Relaxed structures: KBe2F5

A uniaxial stress strained KBe2F5 along [001]. Positive strain is tensile. The atoms and the rest of the lattice relaxed, so that the only stress is the imposed one.

KBe2F5 (C2), relaxed in HSE06 (VASP):
{"group": "C2", "cell": {"a": 8.067, "b": 4.505, "c": 6.073, "beta": 93.8}, "sites": [["Be", "4c", 0.1654, 0.5524, 0.0937], ["F", "2a", 0, 0.7047, 0], ["F", "4c", 0.1619, 0.4759, 0.332], ["F", "4c", 0.191, 0.2787, 0.9409], ["K", "2b", 0, 0.0046, 0.5]]}

KBe2F5 (C2), relaxed in PBEsol (GPAW):
{"group": "C2", "cell": {"a": 8.046, "b": 4.455, "c": 5.987, "beta": 94.56}, "sites": [["Be", "4c", 0.1653, 0.5542, 0.0953], ["F", "2a", 0, 0.7223, 0], ["F", "4c", 0.1613, 0.4662, 0.338], ["F", "4c", 0.186, 0.2817, 0.9304], ["K", "2b", 0, 0.9971, 0.5]]}

KBe2F5 (C2), relaxed in r2SCAN (VASP):
{"group": "C2", "cell": {"a": 8.034, "b": 4.39, "c": 5.847, "beta": 95.18}, "sites": [["Be", "4c", 0.1655, 0.5577, 0.0957], ["F", "2a", 0, 0.7266, 0], ["F", "4c", 0.1613, 0.4565, 0.3373], ["F", "4c", 0.1888, 0.2926, 0.922], ["K", "2b", 0, 0.9832, 0.5]]}

KBe2F5 (C2), -1% uniaxial strain along [001], relaxed in HSE06 (VASP):
{"group": "C2", "cell": {"a": 8.081, "b": 4.508, "c": 6.013, "beta": 93.82}, "sites": [["Be", "4c", 0.1654, 0.5529, 0.0942], ["F", "2a", 0, 0.7052, 0], ["F", "4c", 0.1617, 0.4746, 0.3343], ["F", "4c", 0.1916, 0.2805, 0.9392], ["K", "2b", 0, 0.0021, 0.5]]}

KBe2F5 (C2), -1% uniaxial strain along [001], relaxed in PBEsol (GPAW):
{"group": "C2", "cell": {"a": 8.06, "b": 4.462, "c": 5.927, "beta": 94.53}, "sites": [["Be", "4c", 0.1653, 0.5544, 0.0958], ["F", "2a", 0, 0.722, 0], ["F", "4c", 0.161, 0.4657, 0.3405], ["F", "4c", 0.1865, 0.2824, 0.9294], ["K", "2b", 0, 0.9963, 0.5]]}

KBe2F5 (C2), -1% uniaxial strain along [001], relaxed in r2SCAN (VASP):
{"group": "C2", "cell": {"a": 8.044, "b": 4.403, "c": 5.789, "beta": 95.12}, "sites": [["Be", "4c", 0.1656, 0.5576, 0.0963], ["F", "2a", 0, 0.7256, 0], ["F", "4c", 0.1612, 0.4571, 0.3403], ["F", "4c", 0.1891, 0.2924, 0.9218], ["K", "2b", 0, 0.9836, 0.5]]}

KBe2F5 (C2), -0.5% uniaxial strain along [001], relaxed in HSE06 (VASP):
{"group": "C2", "cell": {"a": 8.074, "b": 4.505, "c": 6.043, "beta": 93.82}, "sites": [["Be", "4c", 0.1654, 0.5528, 0.094], ["F", "2a", 0, 0.7054, 0], ["F", "4c", 0.1617, 0.4747, 0.333], ["F", "4c", 0.1914, 0.2803, 0.9396], ["K", "2b", 0, 0.0023, 0.5]]}

KBe2F5 (C2), -0.5% uniaxial strain along [001], relaxed in PBEsol (GPAW):
{"group": "C2", "cell": {"a": 8.053, "b": 4.459, "c": 5.957, "beta": 94.55}, "sites": [["Be", "4c", 0.1653, 0.5543, 0.0956], ["F", "2a", 0, 0.7221, 0], ["F", "4c", 0.1612, 0.4659, 0.3392], ["F", "4c", 0.1862, 0.2821, 0.9299], ["K", "2b", 0, 0.9966, 0.5]]}

KBe2F5 (C2), -0.5% uniaxial strain along [001], relaxed in r2SCAN (VASP):
{"group": "C2", "cell": {"a": 8.039, "b": 4.396, "c": 5.818, "beta": 95.15}, "sites": [["Be", "4c", 0.1656, 0.5577, 0.096], ["F", "2a", 0, 0.7261, 0], ["F", "4c", 0.1613, 0.4568, 0.3388], ["F", "4c", 0.1889, 0.2925, 0.9219], ["K", "2b", 0, 0.9834, 0.5]]}

KBe2F5 (C2), +0.5% uniaxial strain along [001], relaxed in HSE06 (VASP):
{"group": "C2", "cell": {"a": 8.059, "b": 4.504, "c": 6.104, "beta": 93.77}, "sites": [["Be", "4c", 0.1654, 0.5522, 0.0935], ["F", "2a", 0, 0.7046, 0], ["F", "4c", 0.1619, 0.4766, 0.3309], ["F", "4c", 0.1907, 0.278, 0.9418], ["K", "2b", 0, 0.0051, 0.5]]}

KBe2F5 (C2), +0.5% uniaxial strain along [001], relaxed in PBEsol (GPAW):
{"group": "C2", "cell": {"a": 8.039, "b": 4.451, "c": 6.017, "beta": 94.55}, "sites": [["Be", "4c", 0.1653, 0.5541, 0.0951], ["F", "2a", 0, 0.7223, 0], ["F", "4c", 0.1613, 0.4664, 0.3367], ["F", "4c", 0.1858, 0.2813, 0.9309], ["K", "2b", 0, 0.9975, 0.5]]}

KBe2F5 (C2), +0.5% uniaxial strain along [001], relaxed in r2SCAN (VASP):
{"group": "C2", "cell": {"a": 8.028, "b": 4.385, "c": 5.877, "beta": 95.21}, "sites": [["Be", "4c", 0.1655, 0.5577, 0.0954], ["F", "2a", 0, 0.727, 0], ["F", "4c", 0.1613, 0.4564, 0.336], ["F", "4c", 0.1885, 0.2925, 0.9223], ["K", "2b", 0, 0.9831, 0.5]]}

KBe2F5 (C2), +1% uniaxial strain along [001], relaxed in HSE06 (VASP):
{"group": "C2", "cell": {"a": 8.055, "b": 4.497, "c": 6.134, "beta": 93.85}, "sites": [["Be", "4c", 0.1655, 0.5523, 0.0931], ["F", "2a", 0, 0.7053, 0], ["F", "4c", 0.1621, 0.4752, 0.3292], ["F", "4c", 0.1907, 0.2789, 0.941], ["K", "2b", 0, 0.0053, 0.5]]}

KBe2F5 (C2), +1% uniaxial strain along [001], relaxed in PBEsol (GPAW):
{"group": "C2", "cell": {"a": 8.033, "b": 4.448, "c": 6.047, "beta": 94.55}, "sites": [["Be", "4c", 0.1653, 0.554, 0.0948], ["F", "2a", 0, 0.7224, 0], ["F", "4c", 0.1614, 0.4666, 0.3355], ["F", "4c", 0.1856, 0.281, 0.9313], ["K", "2b", 0, 0.9979, 0.5]]}

KBe2F5 (C2), +1% uniaxial strain along [001], relaxed in r2SCAN (VASP):
{"group": "C2", "cell": {"a": 8.024, "b": 4.377, "c": 5.906, "beta": 95.26}, "sites": [["Be", "4c", 0.1655, 0.5578, 0.095], ["F", "2a", 0, 0.7275, 0], ["F", "4c", 0.1613, 0.456, 0.3345], ["F", "4c", 0.1884, 0.2928, 0.9222], ["K", "2b", 0, 0.9827, 0.5]]}

KBe2F5 (C2), +1% uniaxial strain along [001], other dimensions held, relaxed in HSE06 (VASP):
{"group": "C2", "cell": {"a": 8.064, "b": 4.506, "c": 6.134, "beta": 93.82}, "sites": [["Be", "4c", 0.1655, 0.5521, 0.0931], ["F", "2a", 0, 0.7041, 0], ["F", "4c", 0.1621, 0.476, 0.3296], ["F", "4c", 0.191, 0.2784, 0.9417], ["K", "2b", 0, 0.0064, 0.5]]}

KBe2F5 (C2), +1% uniaxial strain along [001], other dimensions held, relaxed in PBEsol (GPAW):
{"group": "C2", "cell": {"a": 8.047, "b": 4.455, "c": 6.047, "beta": 94.6}, "sites": [["Be", "4c", 0.1653, 0.5539, 0.0947], ["F", "2a", 0, 0.7215, 0], ["F", "4c", 0.1616, 0.4665, 0.3354], ["F", "4c", 0.186, 0.2813, 0.9314], ["K", "2b", 0, 0.9987, 0.5]]}

KBe2F5 (C2), +1% uniaxial strain along [001], other dimensions held, relaxed in r2SCAN (VASP):
{"group": "C2", "cell": {"a": 8.037, "b": 4.387, "c": 5.906, "beta": 95.27}, "sites": [["Be", "4c", 0.1655, 0.5575, 0.095], ["F", "2a", 0, 0.7262, 0], ["F", "4c", 0.1615, 0.4568, 0.3348], ["F", "4c", 0.1887, 0.2922, 0.9229], ["K", "2b", 0, 0.9841, 0.5]]}
